Trigonal Cs4EuMg3F12 from first principles

The starting structure is that of Cs4CaMg3F12 (R-3m), with Ca replaced by Eu.

Method
VASP relaxed the atoms and the lattice in PBE+U, with PBE PAW potentials (F, Mg, Cs_sv, Eu), a 520 eV cutoff, Gaussian smearing of 0.05 eV, U = 6 eV on Eu f and 4×4×4 k-points along the computed cell's own vectors. The spins are collinear and spin–orbit coupling is left out, so no moment has an orbital part. An atom's moment is the part within a sphere round it, so the atoms' moments needn't add up to the cell's.

Computing times, on virtual CPUs of a shared Intel Xeon server
Method | k-points | Work | Runs | Total CPU time
PBE+U (VASP) | 4×4×4 | 1 cell of 20 atoms, relaxed | 3 | 82 min
A total includes any relaxation, mostly from another method's geometry, and further runs for band edges, spin states, other properties or references, whose cells and meshes can differ.

The PBE+U formation energy is against the pure elements, each relaxed by the same method. It includes the fitted corrections of Wang et al. (2021) that the Materials Project uses: −0.462 eV for each F. In a test on known compounds, such values lay typically 0.05 eV per atom from measured enthalpies, and over 0.18 in one case of ten. It doesn't show whether the crystal is stable against other compounds.

Structure
The crystal is trigonal, R-3m (No. 166, hexagonal axes), with a = 6.427 Å, c = 30.993 Å. These and the sites are of the conventional cell, and the computed one has 20 atoms.

Element | Site | Position | Spin moment in PBE+U (μB)
F | 18h | 0.1809, 0.3617, 0.0447 | −0.01
F | 18h | 0.0602, 0.5301, 0.1242 | 0.00
Mg | 3b | 0, 0, 1/2 | 0.00
Mg | 6c | 0, 0, 0.4110 | 0.00
Cs | 6c | 0, 0, 0.1326 | 0.00
Cs | 6c | 0, 0, 0.2811 | 0.00
Eu | 3a | 0, 0, 0 | 6.74

Results
Net spin moment of the 20-atom cell: PBE+U gives 7.00 μB
Formation energy: PBE+U gives −3.559 eV/atom
Volume: PBE+U gives 18.48 Å³ per atom

In PBE+U the state given has parallel spins, and a gap at the computed k-points. Its spins started with sizes of 7 μB on Eu. The crystal was relaxed from a start with parallel spins. No other order was tried, so the true one is left open. The relaxation kept the symmetry of the atoms and their starting spins. Any distortions of under 0.02 Å were then averaged out.